Relaxed structures: GeSi2

Biaxial strain was applied to GeSi2 in the (0001) plane. Positive strain is tensile. Indices refer to the conventional cell of the ordered crystal (P-3m1). On the cubic axes of the simpler crystal in which Si and Ge aren't told apart, (0001) is of the type {111}. The atoms and the rest of the lattice relaxed, so that the only stress is the imposed one.

GeSi2 (P-3m1), -0.5% biaxial strain in the (0001) plane, relaxed in r2SCAN (VASP):
{"group": "P-3m1", "cell": {"a": 3.876, "c": 9.552}, "sites": [["Ge", "2d", "1/3", "2/3", 0.2083], ["Si", "2c", 0, 0, 0.1226], ["Si", "2d", "1/3", "2/3", 0.46]]}

GeSi2 (P-3m1), -0.5% biaxial strain in the (0001) plane, relaxed in PBEsol (Quantum ESPRESSO):
{"group": "P-3m1", "cell": {"a": 3.872, "c": 9.544}, "sites": [["Ge", "2d", "1/3", "2/3", 0.2084], ["Si", "2c", 0, 0, 0.1226], ["Si", "2d", "1/3", "2/3", 0.46]]}

GeSi2 (P-3m1), -0.5% biaxial strain in the (0001) plane, relaxed in WC (GPAW):
{"group": "P-3m1", "cell": {"a": 3.881, "c": 9.567}, "sites": [["Ge", "2d", "1/3", "2/3", 0.2085], ["Si", "2c", 0, 0, 0.1224], ["Si", "2d", "1/3", "2/3", 0.4603]]}

GeSi2 (P-3m1), +0.5% biaxial strain in the (0001) plane, relaxed in r2SCAN (VASP):
{"group": "P-3m1", "cell": {"a": 3.915, "c": 9.518}, "sites": [["Ge", "2d", "1/3", "2/3", 0.2077], ["Si", "2c", 0, 0, 0.1231], ["Si", "2d", "1/3", "2/3", 0.4606]]}

GeSi2 (P-3m1), +0.5% biaxial strain in the (0001) plane, relaxed in PBEsol (Quantum ESPRESSO):
{"group": "P-3m1", "cell": {"a": 3.911, "c": 9.504}, "sites": [["Ge", "2d", "1/3", "2/3", 0.2077], ["Si", "2c", 0, 0, 0.1232], ["Si", "2d", "1/3", "2/3", 0.4606]]}

GeSi2 (P-3m1), +0.5% biaxial strain in the (0001) plane, relaxed in WC (GPAW):
{"group": "P-3m1", "cell": {"a": 3.92, "c": 9.526}, "sites": [["Ge", "2d", "1/3", "2/3", 0.2078], ["Si", "2c", 0, 0, 0.123], ["Si", "2d", "1/3", "2/3", 0.4609]]}

GeSi2 (P-3m1), +1% biaxial strain in the (0001) plane, relaxed in r2SCAN (VASP):
{"group": "P-3m1", "cell": {"a": 3.934, "c": 9.501}, "sites": [["Ge", "2d", "1/3", "2/3", 0.2074], ["Si", "2c", 0, 0, 0.1234], ["Si", "2d", "1/3", "2/3", 0.4608]]}

GeSi2 (P-3m1), +1% biaxial strain in the (0001) plane, relaxed in PBEsol (Quantum ESPRESSO):
{"group": "P-3m1", "cell": {"a": 3.93, "c": 9.485}, "sites": [["Ge", "2d", "1/3", "2/3", 0.2074], ["Si", "2c", 0, 0, 0.1235], ["Si", "2d", "1/3", "2/3", 0.4609]]}

GeSi2 (P-3m1), +1% biaxial strain in the (0001) plane, relaxed in WC (GPAW):
{"group": "P-3m1", "cell": {"a": 3.94, "c": 9.506}, "sites": [["Ge", "2d", "1/3", "2/3", 0.2074], ["Si", "2c", 0, 0, 0.1233], ["Si", "2d", "1/3", "2/3", 0.4612]]}

GeSi2 (P-3m1), +1% biaxial strain in the (0001) plane, other dimensions held, relaxed in r2SCAN (VASP):
{"group": "P-3m1", "cell": {"a": 3.934, "c": 9.535}, "sites": [["Ge", "2d", "1/3", "2/3", 0.2075], ["Si", "2c", 0, 0, 0.1232], ["Si", "2d", "1/3", "2/3", 0.4607]]}

GeSi2 (P-3m1), +1% biaxial strain in the (0001) plane, other dimensions held, relaxed in PBEsol (Quantum ESPRESSO):
{"group": "P-3m1", "cell": {"a": 3.93, "c": 9.524}, "sites": [["Ge", "2d", "1/3", "2/3", 0.2075], ["Si", "2c", 0, 0, 0.1233], ["Si", "2d", "1/3", "2/3", 0.4607]]}

GeSi2 (P-3m1), +1% biaxial strain in the (0001) plane, other dimensions held, relaxed in WC (GPAW):
{"group": "P-3m1", "cell": {"a": 3.94, "c": 9.547}, "sites": [["Ge", "2d", "1/3", "2/3", 0.2076], ["Si", "2c", 0, 0, 0.1231], ["Si", "2d", "1/3", "2/3", 0.461]]}
